Crystal record: KNp2S6 (Immm)

KNp2S6 was derived from KNp2Se6 (Immm) by replacing Se by S.

Structure relaxed by PBEsol in the program VASP. Also run on that structure: PBEsol+SOC (VASP).

Computing times, on virtual CPUs of a shared AMD EPYC server
Method | k-points | One run
PBEsol (VASP) | 8×8×8 | not given
PBEsol+SOC (VASP) | 8×8×8 | not given
r2SCAN (our DFT code) | 8×8×8 | 48 s on 6 CPUs
r2SCAN-L (VASP) | 8×8×8 | not given
HISS (our DFT code) | 4×4×4 | 4.3 min on 4 CPUs
HSE06 (our DFT code) | 4×4×4 | 2.6 min on 4 CPUs
One run is the wall time to compute the 9-atom cell from scratch, at fixed geometry with those k-points, plus any analysis of its bands, orbitals and charges, which differs between methods.

The formation energy's elemental references include the S8 molecule. In compounds of U, Np and Pu the orbital moment opposes the spin and is usually the larger, so a spin moment doesn't compare with a measured moment. Several 5f metals to which DFT gives moments, such as δ-Pu and UAl2, really have no magnetic order. Spin-orbit coupling is strong in a 5f shell, and a method leaves it out unless its name or settings say otherwise. PBEsol: Without a Hubbard U, the 5f levels lie too near the Fermi level, and PBEsol's volumes for magnetic 5f compounds are typically 4 to 5% below the measured ones. PBEsol+SOC: Without a Hubbard U, the 5f levels lie too near the Fermi level. The spins were started parallel, and another order may lie lower.

The crystal is orthorhombic (Immm). Its primitive cell in extended XYZ format, in Å:
9
Lattice="3.8924 0 0 0 5.2955 0 1.9462 -2.6478 9.9036" pbc="T T T"
K 0 0 0
S 1.946 2.648 5.598
S 3.892 0 4.305
S 1.946 3.686 2.059
S 3.892 -1.038 7.845
S 3.892 1.038 7.845
S 1.946 1.61 2.059
Np 3.892 2.648 3.745
Np 1.946 0 6.159

At 0 K, the machine-learned potential SevenNet-l3i5 finds it unstable, with imaginary vibration in a supercell of 72 atoms (down to 66i cm⁻¹).

Property | Method and value
Formation energy (eV/atom) | PBEsol gives −1.110
Spin moment per atom (μB) | PBEsol gives 0.78, PBEsol+SOC gives 0.69
Volume per atom (Å³) | PBEsol gives 22.68

It has no band gap in PBEsol, and the states at the Fermi level are mainly Np f. r2SCAN in our DFT code disagrees on the formation energy, giving −1.582 eV/atom.